Relaxed structures: In2AsSb

One point defect at a time was put into In2AsSb: As vacancy; In vacancy; As-on-Sb antisite. The perfect cell has 28 atoms. Its lattice was held, and the atoms relaxed.

A neutral As vacancy in In2AsSb (R-3m), 28-atom cell, relaxed in PBE (VASP):
{"group": "R-3", "cell": {"a": 10.914, "c": 21.491}, "sites": [["As", "18f", 0.0432, 0.8026, 0.1642], ["In", "6c", 0, 0, 0.24], ["In", "18f", 0.0422, 0.8062, 0.9104], ["In", "18f", 0.0584, 0.5999, 0.0858], ["Sb", "3a", 0, 0, 0], ["Sb", "18f", 0.0564, 0.8277, 0.6595]]}

A neutral In vacancy in In2AsSb (R-3m), 28-atom cell, relaxed in PBE (VASP):
{"group": "R3", "cell": {"a": 10.914, "c": 21.491}, "sites": [["As", "3a", 0, 0, 0.5003], ["As", "9b", 0.0408, 0.8037, 0.1624], ["As", "9b", 0.134, 0.4103, 0.5055], ["In", "3a", 0, 0, 0.2362], ["In", "9b", 0.0484, 0.8174, 0.4249], ["In", "9b", 0.0512, 0.8186, 0.9032], ["In", "9b", 0.1358, 0.4266, 0.7564], ["In", "9b", 0.149, 0.4233, 0.2387], ["Sb", "3a", 0, 0, 0.9986], ["Sb", "9b", 0.0196, 0.8524, 0.6815], ["Sb", "9b", 0.1481, 0.4287, 0.9962]]}

A neutral As-on-Sb antisite in In2AsSb (R-3m), 28-atom cell, relaxed in PBE (VASP):
{"group": "R-3", "cell": {"a": 10.914, "c": 21.491}, "sites": [["As", "3a", 0, 0, 0], ["As", "3b", 0, 0, 0.5], ["As", "18f", 0.0454, 0.808, 0.1653], ["In", "6c", 0, 0, 0.2397], ["In", "18f", 0.0417, 0.817, 0.9123], ["In", "18f", 0.0507, 0.8102, 0.4262], ["Sb", "18f", 0.0473, 0.8115, 0.6674]]}
